Relaxed structures: InGa3Al2N6

One point defect at a time was put into InGa3Al2N6: N vacancy (site 1 of 6); In-on-N antisite (site 1 of 6). The perfect cell has 36 atoms. Its lattice was held, and the atoms relaxed.

A neutral In-on-N antisite (site 1 of 6) in InGa3Al2N6 (P3m1), 36-atom cell, relaxed in PBEsol (VASP):
{"group": "P31m", "cell": {"a": 5.561, "c": 15.737}, "sites": [["Al", "1a", 0, 0, 0.4803], ["Al", "2b", "1/3", "2/3", 0.4729], ["Al", "3c", 0, 0.6707, 0.3277], ["Ga", "1a", 0, 0, 0.1696], ["Ga", "1a", 0, 0, 0.8941], ["Ga", "2b", "1/3", "2/3", 0.1778], ["Ga", "2b", "1/3", "2/3", 0.8478], ["Ga", "3c", 0, 0.6484, 0.0179], ["In", "1a", 0, 0, 0.7441], ["In", "3c", 0, 0.6302, 0.6424], ["N", "1a", 0, 0, 0.0438], ["N", "1a", 0, 0, 0.3613], ["N", "2b", "1/3", "2/3", 0.0564], ["N", "2b", "1/3", "2/3", 0.3554], ["N", "2b", "1/3", "2/3", 0.722], ["N", "3c", 0, 0.6481, 0.8959], ["N", "3c", 0, 0.6599, 0.5044], ["N", "3c", 0, 0.672, 0.2091]]}
